Relaxed structures: SrCaTi4O10

Biaxial strain was applied to SrCaTi4O10 in the (100) plane. Positive strain is tensile. Indices refer to the conventional cell of the ordered crystal (P1). The atoms and the rest of the lattice relaxed, so that the only stress is the imposed one.

SrCaTi4O10 (P1), relaxed in HSE06 (VASP):
16
Lattice="1.4963 1.8557 5.1594 -5.7104 -0.0203 0.0177 1.9494 -7.1014 -0.0587" pbc="T T T"
Ti 0.955 -3.457 0.023
O -4.833 -1.73 0.27
O -2.058 -6.169 0.424
O -0.525 -3.76 1.298
Ti -1.978 -4.761 1.589
O -3.496 -3.739 1.578
Sr -2.916 -1.147 1.683
O -0.578 -0.02 1.845
O -1.574 -5.367 3.224
Ca 0.656 -4.078 3.47
Ti -0.273 -0.525 3.535
O 1.178 -1.63 3.636
O -1.72 -1.486 3.935
O -0.207 0.979 4.568
O 2.539 -3.62 4.781
Ti -2.313 -5.168 5.06

SrCaTi4O10 (P1), -1% biaxial strain in the (100) plane, relaxed in HSE06 (VASP):
16
Lattice="1.4952 1.8338 5.1949 -5.652 -0.0233 0.0026 1.9256 -7.0278 -0.0472" pbc="T T T"
Ti 0.942 -3.44 0.023
O -4.771 -1.702 0.249
O -2.027 -6.106 0.42
O -0.541 -3.683 1.306
Ti -1.96 -4.718 1.605
O -3.477 -3.706 1.586
Sr -2.873 -1.151 1.688
O -0.559 -0.007 1.859
O -1.547 -5.316 3.244
Ca 0.648 -4.034 3.499
Ti -0.261 -0.518 3.551
O 1.184 -1.619 3.66
O -1.689 -1.501 3.952
O -0.199 0.964 4.606
O 2.508 -3.58 4.837
Ti -2.265 -5.136 5.095

SrCaTi4O10 (P1), -1% biaxial strain in the (100) plane, relaxed in PBEsol (VASP):
16
Lattice="1.5056 1.7677 5.1546 -5.6591 0 -0.0142 1.9563 -6.9678 0.0159" pbc="T T T"
Ti 0.961 -3.444 0.057
O -4.781 -1.644 0.273
O -1.987 -6.016 0.385
O -0.481 -3.665 1.388
Ti -1.941 -4.673 1.621
O -3.445 -3.629 1.593
Sr -2.898 -1.059 1.711
O -0.536 0.06 1.862
O -1.553 -5.401 3.226
Ca 0.707 -4.065 3.486
Ti -0.245 -0.543 3.539
O 1.186 -1.67 3.668
O -1.703 -1.503 3.903
O -0.216 0.91 4.636
O 2.55 -3.591 4.813
Ti -2.217 -5.151 5.098

SrCaTi4O10 (P1), -1% biaxial strain in the (100) plane, relaxed in r2SCAN (VASP):
16
Lattice="1.5252 1.7705 5.1839 -5.6827 -0.0198 -0.0221 1.9399 -6.9708 0.0254" pbc="T T T"
Ti 0.95 -3.466 0.054
O -4.798 -1.66 0.265
O -2.024 -6.029 0.402
O -0.519 -3.644 1.379
Ti -1.963 -4.679 1.634
O -3.485 -3.662 1.601
Sr -2.899 -1.087 1.713
O -0.541 0.063 1.878
O -1.557 -5.389 3.249
Ca 0.689 -4.074 3.507
Ti -0.248 -0.551 3.556
O 1.197 -1.659 3.686
O -1.7 -1.529 3.932
O -0.19 0.9 4.655
O 2.54 -3.592 4.86
Ti -2.223 -5.187 5.137

SrCaTi4O10 (P1), -2% biaxial strain in the (100) plane, relaxed in HSE06 (VASP):
16
Lattice="1.4962 1.8136 5.2366 -5.5948 -0.0231 -0.015 1.9061 -6.9568 -0.0379" pbc="T T T"
Ti 0.919 -3.563 -0.008
O -4.723 -1.638 0.244
O -1.987 -6.032 0.418
O -0.58 -3.568 1.292
Ti -1.944 -4.661 1.618
O -3.472 -3.677 1.591
Sr -2.808 -1.172 1.68
O -0.55 0.042 1.888
O -1.504 -5.223 3.268
Ca 0.648 -3.993 3.518
Ti -0.25 -0.49 3.572
O 1.186 -1.596 3.671
O -1.673 -1.477 3.98
O -0.174 0.967 4.648
O 2.455 -3.513 4.913
Ti -4.037 1.742 5.196

SrCaTi4O10 (P1), -2% biaxial strain in the (100) plane, relaxed in PBEsol (VASP):
16
Lattice="1.5058 1.7426 5.1933 -5.602 0.0001 -0.0304 1.9365 -6.8974 0.0305" pbc="T T T"
Ti 0.942 -3.483 0.046
O -4.72 -1.611 0.263
O -1.952 -5.944 0.384
O -0.502 -3.574 1.395
Ti -1.923 -4.624 1.641
O -3.429 -3.598 1.599
Sr -2.847 -1.066 1.715
O -0.518 0.097 1.885
O -1.511 -5.335 3.252
Ca 0.698 -4.035 3.505
Ti -0.233 -0.528 3.557
O 1.188 -1.658 3.692
O -1.681 -1.499 3.921
O -0.198 0.893 4.683
O 2.51 -3.559 4.872
Ti -2.132 -5.163 5.152

SrCaTi4O10 (P1), -2% biaxial strain in the (100) plane, relaxed in r2SCAN (VASP):
16
Lattice="1.5264 1.7453 5.2214 -5.6253 -0.0195 -0.0395 1.9204 -6.9004 0.0405" pbc="T T T"
Ti 0.935 -3.473 0.052
O -4.73 -1.629 0.252
O -1.991 -5.957 0.397
O -0.533 -3.563 1.39
O -3.465 -3.629 1.606
Ti -1.943 -4.633 1.653
Sr -2.849 -1.088 1.72
O -0.52 0.089 1.897
O -1.522 -5.336 3.272
Ca 0.68 -4.041 3.529
Ti -0.235 -0.543 3.574
O 1.204 -1.648 3.713
O -1.671 -1.539 3.947
O -0.175 0.878 4.7
O 2.502 -3.564 4.915
Ti -2.156 -5.172 5.182

SrCaTi4O10 (P1), -3% biaxial strain in the (100) plane, relaxed in HSE06 (VASP):
16
Lattice="1.4971 1.7883 5.2734 -5.5377 -0.023 -0.0322 1.8866 -6.8857 -0.0219" pbc="T T T"
Ti 0.907 -3.505 0.004
O -4.647 -1.623 0.223
O -1.957 -5.96 0.406
O -0.59 -3.501 1.308
Ti -1.924 -4.621 1.636
O -3.449 -3.644 1.599
Sr -2.766 -1.164 1.691
O -0.519 0.05 1.902
O -1.48 -5.19 3.288
Ca 0.643 -3.954 3.55
Ti -0.234 -0.491 3.59
O 1.198 -1.589 3.704
O -1.635 -1.505 3.992
O -0.166 0.938 4.694
O 2.429 -3.498 4.969
Ti -3.986 1.738 5.21

SrCaTi4O10 (P1), -3% biaxial strain in the (100) plane, relaxed in PBEsol (VASP):
16
Lattice="1.5092 1.7159 5.2311 -5.5448 0.0002 -0.0498 1.9167 -6.8271 0.0482" pbc="T T T"
Ti 0.929 -3.441 0.057
O -4.639 -1.589 0.243
O -1.921 -5.871 0.378
O -0.513 -3.504 1.411
O -3.409 -3.567 1.606
Ti -1.905 -4.584 1.662
Sr -2.8 -1.062 1.728
O -0.49 0.112 1.899
O -1.477 -5.296 3.276
Ca 0.686 -3.999 3.53
Ti -0.216 -0.528 3.575
O 1.202 -1.648 3.724
O -1.642 -1.528 3.932
O -0.183 0.858 4.732
O 2.477 -3.543 4.921
Ti -2.091 -5.11 5.187

SrCaTi4O10 (P1), -3% biaxial strain in the (100) plane, relaxed in r2SCAN (VASP):
16
Lattice="1.5289 1.7208 5.2606 -5.5679 -0.0193 -0.0579 1.9008 -6.83 0.0548" pbc="T T T"
Ti 0.922 -3.438 0.058
O -4.648 -1.605 0.23
O -1.961 -5.884 0.389
O -0.546 -3.487 1.401
O -3.445 -3.597 1.613
Ti -1.924 -4.59 1.671
Sr -2.801 -1.085 1.731
O -0.493 0.1 1.913
O -1.491 -5.289 3.294
Ca 0.668 -4 3.553
Ti -0.219 -0.542 3.593
O 1.219 -1.635 3.743
O -1.632 -1.568 3.961
O -0.16 0.847 4.748
O 2.464 -3.545 4.971
Ti -2.111 -5.124 5.217

SrCaTi4O10 (P1), -3% biaxial strain in the (100) plane, other dimensions held, relaxed in HSE06 (VASP):
16
Lattice="1.4521 1.8026 5.1603 -5.5379 -0.0227 0.0165 1.8868 -6.8859 -0.058" pbc="T T T"
Ti 0.911 -3.477 -0.002
O -4.673 -1.637 0.271
O -1.953 -5.976 0.383
O -0.596 -3.515 1.283
Ti -1.945 -4.624 1.59
O -3.46 -3.637 1.614
Sr -2.784 -1.148 1.686
O -0.548 0.077 1.864
O -1.502 -5.235 3.21
Ca 0.607 -3.951 3.45
Ti -0.253 -0.477 3.534
O 1.171 -1.582 3.593
O -1.65 -1.488 3.948
O -0.224 0.972 4.606
O 2.416 -3.481 4.808
Ti -2.167 -5.11 5.081

SrCaTi4O10 (P1), -3% biaxial strain in the (100) plane, other dimensions held, relaxed in PBEsol (VASP):
16
Lattice="1.4624 1.7401 5.1195 -5.5449 0 0 1.9168 -6.827 0.0001" pbc="T T T"
Ti 0.928 -3.435 0.038
O -1.917 -5.886 0.346
O -4.669 -1.596 0.302
O -0.534 -3.508 1.366
Ti -1.929 -4.585 1.608
O -3.425 -3.563 1.618
Sr -2.81 -1.048 1.717
O -0.523 0.151 1.863
O -1.498 -5.329 3.192
Ca 0.655 -3.998 3.425
Ti -0.234 -0.503 3.517
O 1.174 -1.634 3.603
O -1.659 -1.492 3.894
O -0.239 0.908 4.639
O 2.457 -3.509 4.756
Ti -2.143 -5.081 5.072

SrCaTi4O10 (P1), -3% biaxial strain in the (100) plane, other dimensions held, relaxed in r2SCAN (VASP):
16
Lattice="1.4817 1.7421 5.1483 -5.5679 -0.0195 -0.0077 1.9007 -6.8299 0.0101" pbc="T T T"
Ti 0.922 -3.435 0.041
O -4.675 -1.612 0.289
O -1.957 -5.898 0.363
O -0.565 -3.491 1.361
Ti -1.946 -4.59 1.621
O -3.461 -3.594 1.625
Sr -2.812 -1.072 1.721
O -0.526 0.14 1.876
O -1.51 -5.321 3.214
Ca 0.636 -4.001 3.451
Ti -0.24 -0.52 3.534
O 1.189 -1.622 3.624
O -1.653 -1.535 3.921
O -0.214 0.891 4.657
O 2.442 -3.515 4.806
Ti -2.163 -5.099 5.106
